Relaxed structures: Ru

In pure Ru, every Ru atom was replaced by Ni, Pd or Ir. Each began in the structure of Ru, and the atoms and the lattice relaxed within its symmetry.

Ru (Fm-3m), relaxed in BLYP (Quantum ESPRESSO):
{"group": "Fm-3m", "cell": {"a": 3.868}, "sites": [["Ru", "4a", 0, 0, 0]]}
